ZrMoS4 (C2/m)

This crystal was built from ZrTiS4 (C2/m) by replacing Ti by Mo.

r2SCAN+D3(BJ): meta-GGA DFT (VASP), gave the structure

Computing times, on virtual CPUs of a shared Intel Xeon server
Method | k-points | One run
r2SCAN+D3(BJ) (VASP) | 11×7×11 | 5 min on 2 CPUs
MS-PBEl (VASP) | 11×7×11 | 7.4 min on 2 CPUs
r2SCAN+rVV10 (VASP) | 11×7×11 | 4 min on 4 CPUs
HSE06+D3(BJ) (VASP) | 6×4×6 | 27 min on 16 CPUs
One run is the wall time to compute the 6-atom cell from scratch, at fixed geometry with those k-points, plus any analysis of its bands, orbitals and charges, which differs between methods.

A machine-learned potential finds that this structure, once disturbed, distorts and gains at least 23 meV per atom. The formation energy's elemental references include the S8 molecule. The density of states is a broadened average over interpolated bands, and can be 20% or more from the value at the Fermi level itself.

Formation energy (eV/atom): r2SCAN+D3(BJ) gives −1.205
Volume per atom (Å³): r2SCAN+D3(BJ) gives 19.84
Bulk modulus (GPa): r2SCAN+D3(BJ) gives 44
Density of states at E_F (states/eV per atom): r2SCAN+D3(BJ) gives 0.63
Shear modulus (GPa): r2SCAN+D3(BJ) gives 31

It has no band gap in r2SCAN+D3(BJ), and the states at the Fermi level are mainly Mo d and S p. Local-orbital LDA in the program SIESTA disagrees on the volume per atom, giving 18.26 Å³. The tight-binding model GFN1-xTB has no result, as it relaxes the crystal to another structure.

data_ZrMoS4
_symmetry_space_group_name_H-M 'C2/m'
_symmetry_Int_Tables_number 12
_cell_length_a 13.034
_cell_length_b 3.423
_cell_length_c 5.961
_cell_angle_alpha 90
_cell_angle_beta 116.46
_cell_angle_gamma 90
loop_
_atom_site_label
_atom_site_fract_x
_atom_site_fract_y
_atom_site_fract_z
S1 0.1273 0 0.7782
S2 0.6307 0 0.3063
Mo1 0 0.5 0.5
Zr1 0 0 0